Relaxed structures: WMo3O8

A uniaxial stress strained WMo3O8 along [1-100]. Positive strain is tensile. The atoms and the rest of the lattice relaxed, so that the only stress is the imposed one.

WMo3O8 (P-6m2), -2% uniaxial strain along [1-100], relaxed in rev-vdW-DF2 (VASP):
{"group": "Amm2", "cell": {"a": 20.055, "b": 2.842, "c": 4.788}, "sites": [["Mo", "2a", 0, 0, 0.664], ["Mo", "4c", 0.2495, 0, 0.3359], ["O", "4c", 0.0613, 0, 0.3296], ["O", "4c", 0.1882, 0, 0.6703], ["O", "4c", 0.3107, 0, 0.6703], ["O", "4c", 0.4379, 0, 0.3297], ["W", "2b", 0.5, 0, 0.6643]]}

WMo3O8 (P-6m2), -1% uniaxial strain along [1-100], relaxed in rev-vdW-DF2 (VASP):
{"group": "Amm2", "cell": {"a": 20.024, "b": 2.831, "c": 4.837}, "sites": [["Mo", "2a", 0, 0, 0.6655], ["Mo", "4c", 0.2495, 0, 0.3345], ["O", "4c", 0.0612, 0, 0.3317], ["O", "4c", 0.1883, 0, 0.6684], ["O", "4c", 0.3107, 0, 0.6684], ["O", "4c", 0.4379, 0, 0.3316], ["W", "2b", 0.5, 0, 0.6655]]}

WMo3O8 (P-6m2), +1% uniaxial strain along [1-100], relaxed in rev-vdW-DF2 (VASP):
{"group": "Amm2", "cell": {"a": 19.957, "b": 2.811, "c": 4.935}, "sites": [["Mo", "2a", 0, 0, 0.3324], ["Mo", "4c", 0.2495, 0, 0.6678], ["O", "4c", 0.0612, 0, 0.6653], ["O", "4c", 0.1883, 0, 0.3349], ["O", "4c", 0.3107, 0, 0.3349], ["O", "4c", 0.4378, 0, 0.6649], ["W", "2b", 0.5, 0, 0.3321]]}

WMo3O8 (P-6m2), +2% uniaxial strain along [1-100], relaxed in rev-vdW-DF2 (VASP):
{"group": "Amm2", "cell": {"a": 19.911, "b": 2.802, "c": 4.984}, "sites": [["Mo", "2a", 0, 0, 0.3312], ["Mo", "4c", 0.2495, 0, 0.6692], ["O", "4c", 0.0611, 0, 0.6637], ["O", "4c", 0.1884, 0, 0.3366], ["O", "4c", 0.3106, 0, 0.3366], ["O", "4c", 0.4377, 0, 0.663], ["W", "2b", 0.5, 0, 0.3306]]}

WMo3O8 (P-6m2), +2% uniaxial strain along [1-100], other dimensions held, relaxed in rev-vdW-DF2 (VASP):
{"group": "Amm2", "cell": {"a": 19.988, "b": 2.821, "c": 4.984}, "sites": [["Mo", "2a", 0, 0, 0.3307], ["Mo", "4c", 0.2495, 0, 0.6694], ["O", "4c", 0.0609, 0, 0.6634], ["O", "4c", 0.1887, 0, 0.3366], ["O", "4c", 0.3104, 0, 0.3366], ["O", "4c", 0.4383, 0, 0.6633], ["W", "2b", 0.5, 0, 0.3307]]}
